Relaxed structures: MnO2

One point defect at a time was put into MnO2: O vacancy; Mn vacancy; O interstitial. The perfect cell has 24 atoms. Its lattice was held, and the atoms relaxed.

A neutral Mn vacancy in MnO2 (P42/mnm), 24-atom cell, spin-polarized, relaxed in PBEsol:
{"group": "Immm", "cell": {"a": 6.181, "b": 6.181, "c": 11.314}, "sites": [["Mn", "2d", 0, 0.5, 0], ["Mn", "4i", 0, 0, 0.1177], ["Mn", "4i", 0, 0, 0.3715], ["Mn", "4j", 0, 0.5, 0.2625], ["O", "4e", 0.1907, 0, 0], ["O", "4f", 0.195, 0, 0.5], ["O", "8l", 0, 0.2913, 0.3607], ["O", "8l", 0, 0.3061, 0.1253], ["O", "8m", 0.1978, 0, 0.246]]}
